Relaxed structures: CuCNS

The amount of Cd in CuCNS was varied, by putting it in place of one Cu atom in cells of 64, 32 and 16 atoms. In each cell the atoms and the lattice relaxed.

CuCNS (R3m), relaxed in HISS:
{"group": "R3m", "cell": {"a": 3.884, "c": 16.371}, "sites": [["C", "3a", 0, 0, 0.1872], ["Cu", "3a", 0, 0, 0.9993], ["N", "3a", 0, 0, 0.1172], ["S", "3a", 0, 0, 0.2886]]}

Cd substituting for Cu in CuCNS (R3m), 6.25% Cd, spin-polarized, relaxed in r2SCAN:
{"group": "R3m", "cell": {"a": 15.408, "c": 16.388}, "sites": [["C", "3a", 0, 0, 0.8009], ["C", "9b", 0.0024, 0.5012, 0.813], ["C", "9b", 0.0847, 0.1693, 0.4786], ["C", "9b", 0.1914, 0.0957, 0.1498], ["C", "18c", 0.0839, 0.4153, 0.4795], ["Cd", "3a", 0, 0, 0.0126], ["Cu", "9b", 0.004, 0.502, 0.9991], ["Cu", "9b", 0.085, 0.1701, 0.6649], ["Cu", "9b", 0.1663, 0.0832, 0.3346], ["Cu", "18c", 0.0031, 0.261, 0.9988], ["N", "3a", 0, 0, 0.8719], ["N", "9b", 0.0033, 0.5016, 0.8841], ["N", "9b", 0.0863, 0.1727, 0.5496], ["N", "9b", 0.1774, 0.0887, 0.22], ["N", "18c", 0.0007, 0.2539, 0.8838], ["S", "3a", 0, 0, 0.6999], ["S", "9b", 0.0825, 0.165, 0.3772], ["S", "9b", 0.1667, 0.3335, 0.0449], ["S", "9b", 0.2024, 0.1012, 0.0496], ["S", "18c", 0.0894, 0.4177, 0.3781]]}

Cd substituting for Cu in CuCNS (R3m), 6.25% Cd, spin-polarized, relaxed in PBEsol:
{"group": "R3m", "cell": {"a": 15.234, "c": 16.34}, "sites": [["C", "3a", 0, 0, 0.7972], ["C", "9b", 0.0017, 0.5008, 0.8134], ["C", "9b", 0.0854, 0.1709, 0.4784], ["C", "9b", 0.1906, 0.0953, 0.1504], ["C", "18c", 0.0836, 0.4159, 0.4799], ["Cd", "3a", 0, 0, 0.0072], ["Cu", "9b", 0.0027, 0.5014, 0.9993], ["Cu", "9b", 0.0856, 0.1712, 0.6643], ["Cu", "9b", 0.1663, 0.0832, 0.3349], ["Cu", "18c", 0.0026, 0.2594, 0.9991], ["N", "3a", 0, 0, 0.8688], ["N", "9b", 0.0021, 0.501, 0.8851], ["N", "9b", 0.0873, 0.1747, 0.55], ["N", "9b", 0.1761, 0.088, 0.2212], ["N", "18c", 0.0011, 0.2534, 0.8849], ["S", "3a", 0, 0, 0.6958], ["S", "9b", 0.0828, 0.1656, 0.3765], ["S", "9b", 0.1668, 0.3337, 0.0448], ["S", "9b", 0.1979, 0.0989, 0.0494], ["S", "18c", 0.0883, 0.4176, 0.3779]]}

Cd substituting for Cu in CuCNS (R3m), 6.25% Cd, spin-polarized, relaxed in r2SCAN+D3(BJ):
{"group": "R3m", "cell": {"a": 15.182, "c": 16.437}, "sites": [["C", "3a", 0, 0, 0.5384], ["C", "9b", 0.0007, 0.5003, 0.5641], ["C", "9b", 0.0872, 0.1744, 0.228], ["C", "9b", 0.1878, 0.0939, 0.9013], ["C", "18c", 0.0841, 0.4163, 0.2311], ["Cd", "3a", 0, 0, 0.7472], ["Cu", "9b", 0.0021, 0.501, 0.7491], ["Cu", "9b", 0.0875, 0.1749, 0.413], ["Cu", "9b", 0.1666, 0.0833, 0.0854], ["Cu", "18c", 0.0025, 0.2587, 0.7496], ["N", "3a", 0, 0, 0.6092], ["N", "9b", 0.0004, 0.5002, 0.6349], ["N", "9b", 0.0905, 0.1809, 0.2986], ["N", "9b", 0.1737, 0.0869, 0.9714], ["N", "18c", 0.001, 0.2526, 0.6353], ["S", "3a", 0, 0, 0.4382], ["S", "9b", 0.083, 0.166, 0.1274], ["S", "9b", 0.1668, 0.3336, 0.7965], ["S", "9b", 0.195, 0.0975, 0.8014], ["S", "18c", 0.0881, 0.4175, 0.1301]]}

Cd substituting for Cu in CuCNS (R3m), 6.25% Cd, spin-polarized, relaxed in HISS:
{"group": "R3m", "cell": {"a": 15.812, "c": 16.353}, "sites": [["C", "3a", 0, 0, 0.5591], ["C", "9b", 0.0026, 0.5013, 0.5625], ["C", "9b", 0.0831, 0.1662, 0.2289], ["C", "9b", 0.1907, 0.0953, 0.8982], ["C", "18c", 0.0837, 0.4151, 0.2284], ["Cd", "3a", 0, 0, 0.7714], ["Cu", "9b", 0.0043, 0.5022, 0.7506], ["Cu", "9b", 0.0836, 0.1671, 0.4174], ["Cu", "9b", 0.1655, 0.0827, 0.0851], ["Cu", "18c", 0.0037, 0.2614, 0.7497], ["N", "3a", 0, 0, 0.6292], ["N", "9b", 0.004, 0.502, 0.6325], ["N", "9b", 0.0836, 0.1673, 0.2989], ["N", "9b", 0.1788, 0.0894, 0.9676], ["N", "18c", 0.0008, 0.2542, 0.6317], ["S", "3a", 0, 0, 0.4578], ["S", "9b", 0.0824, 0.1648, 0.1273], ["S", "9b", 0.1668, 0.3337, 0.7943], ["S", "9b", 0.2034, 0.1017, 0.7979], ["S", "18c", 0.0894, 0.4177, 0.1271]]}

Cd substituting for Cu in CuCNS (R3m), 6.25% Cd, spin-polarized, relaxed in HSE06:
{"group": "R3m", "cell": {"a": 15.838, "c": 16.41}, "sites": [["C", "3a", 0, 0, 0.5564], ["C", "9b", 0.0023, 0.5012, 0.5625], ["C", "9b", 0.0836, 0.1671, 0.2286], ["C", "9b", 0.1904, 0.0952, 0.8986], ["C", "18c", 0.0839, 0.4153, 0.2287], ["Cd", "3a", 0, 0, 0.7695], ["Cu", "9b", 0.0038, 0.5019, 0.7504], ["Cu", "9b", 0.0839, 0.1677, 0.4168], ["Cu", "9b", 0.1656, 0.0828, 0.0852], ["Cu", "18c", 0.0033, 0.261, 0.7497], ["N", "3a", 0, 0, 0.6268], ["N", "9b", 0.0036, 0.5018, 0.6329], ["N", "9b", 0.0844, 0.1689, 0.2991], ["N", "9b", 0.1779, 0.089, 0.9684], ["N", "18c", 0.0007, 0.2539, 0.6324], ["S", "3a", 0, 0, 0.4552], ["S", "9b", 0.0825, 0.165, 0.1272], ["S", "9b", 0.1669, 0.3337, 0.7943], ["S", "9b", 0.2029, 0.1015, 0.7984], ["S", "18c", 0.0893, 0.4177, 0.1274]]}

Cd substituting for Cu in CuCNS (R3m), 12.5% Cd, relaxed in r2SCAN:
{"group": "R3m", "cell": {"a": 7.71, "c": 33.172}, "sites": [["C", "3a", 0, 0, 0.3926], ["C", "3a", 0, 0, 0.9094], ["C", "9b", 0.0053, 0.5027, 0.4085], ["C", "9b", 0.017, 0.5085, 0.9082], ["Cd", "3a", 0, 0, 0.4948], ["Cu", "3a", 0, 0, 0.0018], ["Cu", "9b", 0.01, 0.505, 0.5006], ["Cu", "9b", 0.1801, 0.3601, 0.3326], ["N", "3a", 0, 0, 0.4277], ["N", "3a", 0, 0, 0.9445], ["N", "9b", 0.0099, 0.5049, 0.4436], ["N", "9b", 0.1777, 0.3554, 0.2759], ["S", "3a", 0, 0, 0.3432], ["S", "3a", 0, 0, 0.859], ["S", "9b", 0.0318, 0.5159, 0.8584], ["S", "9b", 0.1672, 0.3343, 0.6915]]}

Cd substituting for Cu in CuCNS (R3m), 12.5% Cd, relaxed in PBEsol:
{"group": "R3m", "cell": {"a": 7.657, "c": 32.917}, "sites": [["C", "3a", 0, 0, 0.0919], ["C", "3a", 0, 0, 0.6026], ["C", "9b", 0.169, 0.338, 0.9261], ["C", "9b", 0.1836, 0.3673, 0.4252], ["Cd", "3a", 0, 0, 0.5002], ["Cu", "3a", 0, 0, 0.9993], ["Cu", "9b", 0.0162, 0.5081, 0.0005], ["Cu", "9b", 0.1711, 0.3422, 0.8337], ["N", "3a", 0, 0, 0.0563], ["N", "3a", 0, 0, 0.567], ["N", "9b", 0.0043, 0.5021, 0.057], ["N", "9b", 0.1713, 0.3425, 0.8905], ["S", "3a", 0, 0, 0.1428], ["S", "3a", 0, 0, 0.6526], ["S", "9b", 0.0004, 0.5002, 0.6435], ["S", "9b", 0.1844, 0.3689, 0.4757]]}

Cd substituting for Cu in CuCNS (R3m), 12.5% Cd, relaxed in r2SCAN+D3(BJ):
{"group": "R3m", "cell": {"a": 7.603, "c": 33.187}, "sites": [["C", "3a", 0, 0, 0.0899], ["C", "3a", 0, 0, 0.6095], ["C", "9b", 0.1694, 0.3388, 0.9243], ["C", "9b", 0.172, 0.344, 0.4251], ["Cd", "3a", 0, 0, 0.508], ["Cu", "3a", 0, 0, 0.9978], ["Cu", "9b", 0.0298, 0.5149, 0.001], ["Cu", "9b", 0.1717, 0.3435, 0.8324], ["N", "3a", 0, 0, 0.0548], ["N", "3a", 0, 0, 0.5745], ["N", "9b", 0.0306, 0.5153, 0.0575], ["N", "9b", 0.1718, 0.3436, 0.8892], ["S", "3a", 0, 0, 0.1401], ["S", "3a", 0, 0, 0.6588], ["S", "9b", 0.0015, 0.5008, 0.6411], ["S", "9b", 0.1804, 0.3609, 0.4747]]}

Cd substituting for Cu in CuCNS (R3m), 25% Cd, spin-polarized, relaxed in r2SCAN:
{"group": "R3m", "cell": {"a": 8.05, "c": 16.58}, "sites": [["C", "3a", 0, 0, 0.8004], ["C", "9b", 0.1852, 0.3703, 0.1491], ["Cd", "3a", 0, 0, 0.0094], ["Cu", "9b", 0.0021, 0.5011, 0.9993], ["N", "3a", 0, 0, 0.8706], ["N", "9b", 0.1734, 0.3469, 0.2189], ["S", "3a", 0, 0, 0.7005], ["S", "9b", 0.1886, 0.3772, 0.0493]]}

Cd substituting for Cu in CuCNS (R3m), 25% Cd, spin-polarized, relaxed in PBEsol:
{"group": "R3m", "cell": {"a": 7.942, "c": 16.51}, "sites": [["C", "3a", 0, 0, 0.3012], ["C", "9b", 0.1863, 0.3726, 0.6489], ["Cd", "3a", 0, 0, 0.5094], ["Cu", "9b", 0.0005, 0.5003, 0.4991], ["N", "3a", 0, 0, 0.3721], ["N", "9b", 0.174, 0.348, 0.7194], ["S", "3a", 0, 0, 0.2007], ["S", "9b", 0.1882, 0.3764, 0.5484]]}

Cd substituting for Cu in CuCNS (R3m), 25% Cd, spin-polarized, relaxed in r2SCAN+D3(BJ):
{"group": "R3m", "cell": {"a": 7.761, "c": 16.9}, "sites": [["C", "3a", 0, 0, 0.7911], ["C", "9b", 0.1782, 0.3565, 0.1537], ["Cd", "3a", 0, 0, 0.993], ["Cu", "9b", 0.0128, 0.5064, 0.9999], ["N", "3a", 0, 0, 0.8599], ["N", "9b", 0.008, 0.504, 0.8885], ["S", "3a", 0, 0, 0.6937], ["S", "9b", 0.1818, 0.3636, 0.0556]]}
